Relaxed structures from a DFT study of Mg on Ti's site in BaTiO3 (P4mm)

They can include metastable forms and reference structures, such as a clean host or a free molecule. Learned potentials proposed many of the starting structures, and made any amorphous part.

A periodic cell (Ba12MgO36Ti11, charge -1, net moment 1 μB), relaxed in DD-RSH-CAM:
60
Lattice="-3.972 -7.944 -4.1134 3.972 -7.944 4.1134 -7.944 3.972 4.1134" pbc="T T T"
Ti -5.909 -5.962 -2.183
O -1.965 -11.952 -1.982
O -3.963 -9.964 -2.011
O -1.981 -8.081 -1.988
O -5.964 -7.951 -2.002
O -7.979 -5.958 -1.996
O -4.078 -5.957 -2.027
Mg -1.99 -5.96 -1.968
Ba -3.979 -7.955 -0.053
Ba -7.953 -4.005 -0.042
Ba -3.984 -3.964 -0.047
O -2.006 -13.898 0.13
O -5.944 -9.926 0.106
O -9.938 -5.981 0.124
O -5.965 -5.951 0.141
O -5.937 -1.989 0.115
O -1.98 -1.971 0.148
O -2 -9.946 0.179
O -1.988 -5.963 0.155
Ti -5.967 -9.934 1.907
Ti -5.992 -5.97 1.938
Ti -2.029 -5.956 1.946
Ti -9.974 -5.927 1.936
Ti -6.019 -1.993 1.921
Ti -2.032 -1.99 1.948
Ti -1.975 -9.929 1.974
O -5.943 -11.92 2.08
O -2.011 -11.899 2.126
O 1.982 -11.779 2.124
O -7.873 -9.925 2.148
O -0.027 -9.902 2.105
O -5.932 -7.924 2.087
O -2 -7.933 2.125
O 2 -7.901 2.131
O -7.904 -5.982 2.108
O -3.948 -5.957 2.113
O 0.014 -5.958 2.103
O -5.935 -3.975 2.099
O -1.982 -3.982 2.112
O -7.837 -1.991 2.08
O -3.926 -1.998 2.11
O -5.944 0.004 2.094
O -3.998 -9.92 2.154
O -5.954 -9.927 4.112
Ba -7.958 -7.922 4.074
Ba -3.974 -7.917 4.083
Ba 0.002 -7.941 4.072
Ba -7.945 -3.985 4.071
Ba -3.989 -3.971 4.074
Ba 0.006 -3.979 4.068
Ba -7.945 0.008 4.061
Ba -3.993 -0.004 4.061
O -1.986 -5.964 4.242
O -5.959 -5.933 4.24
O -5.94 -1.986 4.271
Ti -1.958 -5.956 6.048
Ti -5.938 -5.991 6.056
Ti -6.01 -1.985 6.075
O -3.959 -5.934 6.214
Ba -3.988 -3.992 8.176

A periodic cell (Ba12MgO36Ti11, charge +1, net moment 1 μB), relaxed in DD-RSH-CAM:
60
Lattice="-3.972 -7.944 -4.1134 3.972 -7.944 4.1134 -7.944 3.972 4.1134" pbc="T T T"
Ti -6.144 -5.963 -2.181
O -3.919 -9.924 -2.045
O -5.904 -7.889 -2.006
O -3.886 -5.958 -2.027
O -7.939 -5.938 -2.017
O -1.905 -3.878 -1.974
Mg -1.704 -5.975 -1.712
O -5.916 -9.923 0.024
Ba -3.938 -7.977 0.003
Ba -7.921 -3.995 -0.023
Ba -3.953 -3.938 0.005
O -1.969 -13.884 0.15
O -5.876 -5.981 0.107
O -9.918 -5.941 0.068
O -5.892 -1.996 0.119
O -1.976 -1.977 0.135
O -2.004 -9.942 0.201
O -1.935 -5.976 0.211
O 0.831 -13.893 1.038
Ti -5.99 -9.939 1.781
Ti -9.996 -5.886 1.88
Ti -5.962 -5.937 1.921
Ti -5.95 -1.976 1.926
Ti -2.017 -1.999 1.943
Ti -2.025 -9.94 1.993
O -7.828 -5.979 2.043
Ti -1.999 -5.969 2.002
O -7.761 -1.997 2.05
O -1.939 -11.957 2.149
O -5.923 -11.844 2.143
O -7.852 -9.922 2.091
O 0.037 -9.94 2.088
O -9.903 -7.952 2.078
O -5.894 -8.033 2.143
O -1.96 -7.965 2.147
O 2.008 -7.894 2.08
O -3.901 -5.98 2.12
O 0.047 -5.951 2.119
O -9.841 -4.087 2.139
O -5.875 -4.008 2.076
O -1.956 -3.952 2.106
O -3.891 -1.97 2.099
O -5.903 0.033 2.076
O -3.952 -9.947 2.172
Ba -8.048 -7.815 3.931
Ba 0.009 -7.953 4.036
Ba 0.02 -3.972 4.032
Ba -3.954 -7.917 4.073
Ba -7.894 -4.023 4.115
Ba -4.002 -3.991 4.06
Ba -7.901 0.023 4.115
Ba -3.996 0.011 4.073
O -5.944 -5.977 4.215
O -1.963 -5.935 4.229
O -5.93 -1.982 4.23
Ti -6.026 -6.06 6.033
Ti -2.057 -5.979 6.043
Ti -5.993 -1.996 6.031
O -3.902 -5.94 6.177
Ba -4.081 -4.077 8.055
